Relaxed structures: NaLaO2

In NaLaO2, every Na atom was replaced by Li, K, Cu or Ag. Each began in the structure of NaLaO2, and the atoms and the lattice relaxed within its symmetry.

AgLaO2 (R-3m), unstable to distortion according to a learned potential, relaxed in PBEsol (VASP):
{"group": "R-3m", "cell": {"a": 3.715, "c": 15.176}, "sites": [["Ag", "3a", 0, 0, 0], ["La", "3b", 0, 0, 0.5], ["O", "6c", 0, 0, 0.2411]]}

AgLaO2 (R-3m), held on the lattice of NaLaO2, relaxed in PBEsol (VASP):
{"group": "R-3m", "cell": {"a": 3.645, "c": 16.573}, "sites": [["Ag", "3a", 0, 0, 0], ["La", "3b", 0, 0, 0.5], ["O", "6c", 0, 0, 0.2382]]}
